Cubic VRh from first principles

This crystal was built from VRu (P4/mmm) by replacing Ru by Rh.

Method
Structure relaxed by r2SCAN in our DFT code. Also run on that structure: LDA+SOC (VASP). Relaxed separately: the hybrid HSE06 (our DFT code) and PBEsol (our DFT code).

Computing times, on virtual CPUs of a shared AMD EPYC server
Method | k-points | One run
r2SCAN (our DFT code) | 13×13×13 | 21 s on 1 CPU
r2SCAN (VASP) | 13×13×13 | not given
PBEsol (our DFT code) | 13×13×13 | 14 s on 1 CPU
LDA+SOC (VASP) | 13×13×13 | not given
OFR2 (VASP) | 13×13×13 | not given
rSCAN (VASP) | 13×13×13 | not given
HSE06 (our DFT code) | 11×11×11 | 32 s on 4 CPUs
RPA@PBEsol (VASP) | n/a | not given
PBEsol+DMFT (w2dynamics) | 22×22×22 | not given
One run is the wall time to compute the 2-atom cell from scratch, at fixed geometry with those k-points, plus any analysis of its bands, orbitals and charges, which differs between methods. The RPA's time for a cell covers about twenty starts of its program, on the primitive cell and several k-meshes, which count as one run. DMFT's k-points and times are for primitive cells, which can have fewer atoms, and one run covers its bands and all the iterations of its loop.

A machine-learned potential finds that this structure, once disturbed, distorts and gains at least 209 meV per atom. r2SCAN tends to overstate a metal's moments. The Fermi velocity is from interpolated bands, which at times puts it 10 to 20% too low. HSE06 tends to make a metal's bands too wide and its moments too large, so a GGA is often nearer to measurement. The density of states is a broadened average over interpolated bands, and can be 20% or more from the value at the Fermi level itself. The spins were started parallel, and another order may lie lower.

Structure
The crystal is cubic (Pm-3m). Its primitive cell in fractional coordinates:
a, b, c = 3.031, 3.031, 3.031 Å; α, β, γ = 90°, 90°, 90°
V 0 0 0
Rh 0.5 0.5 0.5

Properties
Property | r2SCAN | HSE06 | PBEsol | LDA+SOC
Formation energy (eV/atom) | −0.299 | −0.506 | −0.161 | n/a
Spin moment per atom (μB) | 0.98 | 1.03 | 0.80 | 0.76
Volume per atom (Å³) | 13.93 | 14.10 | 13.55 | n/a
Density of states at E_F (states/eV per atom) | 1.13 | 0.53 | 1.54 | 1.78
Highest phonon at Γ (cm⁻¹) | 183 | 188 | 162 | n/a
Mean Fermi velocity (10⁵ m/s) | 3.3 | n/a | 2.9 | n/a

It has no band gap in r2SCAN, and the states at the Fermi level are mainly V d and Rh d. It has none in HSE06 either. The machine-learned potential PET-OMat-S disagrees on the highest TO phonon at Γ, giving 87 cm⁻¹. Dynamical mean-field theory (PBEsol+DMFT in w2dynamics; U = 4.5 eV and J = 0.67 eV on Rh d; U = 4.9 eV and J = 0.64 eV on V d) describes the paramagnet at 600 K. Such results depend on U and J. The paramagnet is a metal whose quasiparticles are damped, so its mass enhancement is rough. It has a mass enhancement of 1.9 and unscreened d moments of up to 1.2 μB.

Stability
At 0 K, r2SCAN finds no imaginary vibration at the zone centre, though PBEsol finds it unstable against strain. The RPA's numerical error is about 5 meV per atom in a crystal with a clear gap and 15 in one without (40 in a magnetic metal), or at times three times that, so it doesn't resolve smaller differences. In RPA@PBEsol (VASP), at the r2SCAN geometry and so with some strain energy, this crystal's formation energy from the elements is −0.241 eV/atom.